Relaxed structures: Cu6FeGeS8

Hydrostatic pressure was applied to Cu6FeGeS8. The atoms and the lattice relaxed at each pressure.

Cu6FeGeS8 (F-43m), spin-polarized, relaxed in PBEsol (GPAW):
{"group": "F-43m", "cell": {"a": 10.36}, "sites": [["Cu", "24g", 0.0047, 0.25, 0.25], ["Fe", "4a", 0, 0, 0], ["Ge", "4b", 0, 0, 0.5], ["S", "16e", 0.1214, 0.1214, 0.1214], ["S", "16e", 0.1258, 0.1258, 0.6258]]}

Cu6FeGeS8 (F-43m), at 5 GPa, spin-polarized, relaxed in PBEsol (GPAW):
{"group": "F-43m", "cell": {"a": 10.191}, "sites": [["Cu", "24g", 0.0048, 0.25, 0.25], ["Fe", "4a", 0, 0, 0], ["Ge", "4b", 0, 0, 0.5], ["S", "16e", 0.1212, 0.1212, 0.1212], ["S", "16e", 0.1263, 0.1263, 0.6263]]}

Cu6FeGeS8 (F-43m), at 10 GPa, spin-polarized, relaxed in PBEsol (GPAW):
{"group": "F-43m", "cell": {"a": 10.039}, "sites": [["Cu", "24g", 0.0057, 0.25, 0.25], ["Fe", "4a", 0, 0, 0], ["Ge", "4b", 0, 0, 0.5], ["S", "16e", 0.1199, 0.1199, 0.1199], ["S", "16e", 0.1268, 0.1268, 0.6268]]}

Cu6FeGeS8 (F-43m), at 20 GPa, spin-polarized, relaxed in PBEsol (GPAW):
{"group": "F-43m", "cell": {"a": 9.827}, "sites": [["Cu", "24g", 0.0062, 0.25, 0.25], ["Fe", "4a", 0, 0, 0], ["Ge", "4b", 0, 0, 0.5], ["S", "16e", 0.1197, 0.1197, 0.1197], ["S", "16e", 0.1275, 0.1275, 0.6275]]}
